Relaxed structures: Li3Zn

In Li3Zn, every Li atom was replaced by Na, Ag or Cd. Each began in the structure of Li3Zn, and the atoms and the lattice relaxed within its symmetry.

Na3Zn (Fm-3m), relaxed in r2SCAN (GPAW):
{"group": "Fm-3m", "cell": {"a": 7.595}, "sites": [["Na", "4a", 0, 0, 0], ["Na", "8c", 0.25, 0.25, 0.25], ["Zn", "4b", 0, 0, 0.5]]}

Ag3Zn (Fm-3m), unstable to distortion according to a learned potential, relaxed in PBEsol (VASP):
{"group": "Fm-3m", "cell": {"a": 6.35}, "sites": [["Ag", "4a", 0, 0, 0], ["Ag", "8c", 0.25, 0.25, 0.25], ["Zn", "4b", 0, 0, 0.5]]}

Cd3Zn (Fm-3m), unstable to distortion according to a learned potential, relaxed in PBEsol (VASP):
{"group": "Fm-3m", "cell": {"a": 6.821}, "sites": [["Cd", "4a", 0, 0, 0], ["Cd", "8c", 0.25, 0.25, 0.25], ["Zn", "4b", 0, 0, 0.5]]}

Ag3Zn (Fm-3m), held on the lattice of Li3Zn, relaxed in PBEsol (VASP):
{"group": "Fm-3m", "cell": {"a": 6.335}, "sites": [["Ag", "4a", 0, 0, 0], ["Ag", "8c", 0.25, 0.25, 0.25], ["Zn", "4b", 0, 0, 0.5]]}
